Crystal record: PdCuP (P-62m)

PdCuP was built from PdNiP (P-62m) by replacing Ni by Cu.

We optimised the atoms and lattice with plane-wave PBEsol in VASP, keeping the symmetry. For comparison we relaxed it with the machine-learned potential PET-OMat-S.

Computing times, on virtual CPUs of a shared server
Method | k-points | One run
PBEsol (VASP) | 6×6×9 | 1.7 min on 1 CPU
PET-OMat-S | n/a | under 1 s on 1 CPU
One run is the wall time to compute the 9-atom cell from scratch, at fixed geometry with those k-points, plus any analysis of its bands, orbitals and charges, which differs between methods.

The density of states is a broadened average over interpolated bands, and can be 20% or more from the value at the Fermi level itself. The formation energy's elemental references include orthorhombic P.

Method | Formation energy (eV/atom) | Volume per atom (Å³) | Bulk modulus (GPa) | Density of states at E_F (states/eV per atom)
PBEsol | −0.222 | 13.20 | n/a | 0.35
PET-OMat-S | −0.184 | 13.72 | 143 | n/a

It has no band gap in PBEsol, and the states at the Fermi level are mainly Pd d and Cu d.

At 0 K, PET-OMat-S finds a vibration that is very soft or unstable.

The crystal is hexagonal, P-62m (No. 189), with a = 6.049 Å, c = 3.750 Å. Its sites are P 2d (1/3, 2/3, 1/2), 1a (0, 0, 0); Cu 3g (0, 0.7508, 1/2); Pd 3f (0, 0.4055, 0).